Relaxed structures: GeSb2SeTe3

One point defect at a time was put into a sheet of GeSb2SeTe3: Te vacancy (next to 3 Ge); Se vacancy; Te-on-Se antisite. The perfect cell has 28 atoms. Its lattice was held, and the atoms relaxed.

A sheet of GeSb2SeTe3, relaxed in LDA (VASP):
28
Lattice="8.2215 0 0 -4.1108 7.12 0 0 0 23.7467" pbc="T T F"
Te 0 0 6.599
Te 4.111 0 6.599
Te -2.055 3.56 6.599
Te 2.055 3.56 6.599
Ge 0 2.373 8.022
Ge 4.111 2.373 8.022
Ge -2.055 5.933 8.022
Ge 2.055 5.933 8.022
Se 2.055 1.187 9.904
Se 6.166 1.187 9.904
Se 0 4.747 9.904
Se 4.111 4.747 9.904
Sb 0 0 11.405
Sb 4.111 0 11.405
Sb -2.055 3.56 11.405
Sb 2.055 3.56 11.405
Te 0 2.373 13.404
Te 4.111 2.373 13.404
Te -2.055 5.933 13.404
Te 2.055 5.933 13.404
Sb 2.055 1.187 15.436
Sb 6.166 1.187 15.436
Sb 0 4.747 15.436
Sb 4.111 4.747 15.436
Te 0 0 17.183
Te 4.111 0 17.183
Te -2.055 3.56 17.183
Te 2.055 3.56 17.183

A neutral Te vacancy (next to 3 Ge) in a sheet of GeSb2SeTe3, 28-atom cell, relaxed in LDA (VASP):
27
Lattice="8.2215 0 0 -4.1108 7.12 0 0 0 23.7467" pbc="T T F"
Te -2.048 3.564 6.56
Te 2.048 3.564 6.56
Te 0 7.111 6.56
Ge 4.111 2.373 8.012
Ge 0 2.603 8.11
Ge -1.856 5.818 8.11
Ge 1.856 5.818 8.11
Se 0 4.747 9.734
Se 2.093 1.208 9.891
Se 6.128 1.208 9.891
Se 4.111 4.703 9.891
Sb 0 0 11.258
Sb 4.111 0.041 11.491
Sb 2.091 3.539 11.491
Sb 6.13 3.539 11.491
Te 0 2.307 13.377
Te 4.111 2.373 13.436
Te -2.113 5.966 13.377
Te 2.113 5.966 13.377
Sb 0 4.747 15.324
Sb 2.059 1.189 15.524
Sb 6.163 1.189 15.524
Sb 4.111 4.743 15.524
Te 0 0 17.235
Te -1.962 3.614 17.178
Te 1.962 3.614 17.178
Te 0 7.012 17.178

A neutral Se vacancy in a sheet of GeSb2SeTe3, 28-atom cell, relaxed in LDA (VASP):
27
Lattice="8.2215 0 0 -4.1108 7.12 0 0 0 23.7467" pbc="T T F"
Te 0.006 0.003 6.657
Te 4.105 0.003 6.657
Te -2.055 3.56 6.66
Te 2.055 3.554 6.657
Ge -0.011 2.38 8.099
Ge 4.122 2.38 8.099
Ge -2.055 5.92 8.099
Ge 2.055 5.933 8.074
Se 6.166 1.165 9.945
Se 0.019 4.758 9.945
Se 4.092 4.758 9.945
Sb -2.055 3.56 11.339
Sb 0.092 0.053 11.385
Sb 4.019 0.053 11.385
Sb 2.055 3.454 11.385
Te 2.055 5.933 13.205
Te -0.018 2.384 13.39
Te 4.128 2.384 13.39
Te -2.055 5.913 13.39
Sb 2.055 1.187 15.34
Sb 6.166 1.157 15.426
Sb 0.026 4.762 15.426
Sb 4.085 4.762 15.426
Te -2.055 3.56 17.101
Te 0.046 0.026 17.157
Te 4.065 0.026 17.157
Te 2.055 3.507 17.157

A neutral Te-on-Se antisite in a sheet of GeSb2SeTe3, 28-atom cell, relaxed in LDA (VASP):
28
Lattice="8.2215 0 0 -4.1108 7.12 0 0 0 23.7467" pbc="T T F"
Te -2.055 3.56 6.434
Te 2.055 3.575 6.554
Te 0.013 7.113 6.554
Te 4.098 7.113 6.554
Ge -0.046 2.4 7.922
Ge 4.157 2.4 7.922
Ge -2.055 5.881 7.922
Ge 2.055 5.933 8.009
Te 2.055 1.187 9.784
Se 6.166 1.191 9.904
Se -0.004 4.745 9.904
Se 4.114 4.745 9.904
Sb -2.055 3.56 11.423
Sb 2.055 3.618 11.455
Sb 0.05 7.091 11.455
Sb 4.061 7.091 11.455
Te -0.002 2.375 13.422
Te 4.113 2.375 13.422
Te -2.055 5.931 13.422
Te 2.055 5.933 13.541
Sb 2.055 1.187 15.464
Sb 6.166 1.193 15.49
Sb -0.005 4.744 15.49
Sb 4.116 4.744 15.49
Te 0.007 0.004 17.222
Te 4.104 0.004 17.222
Te 2.055 3.552 17.222
Te -2.055 3.56 17.253
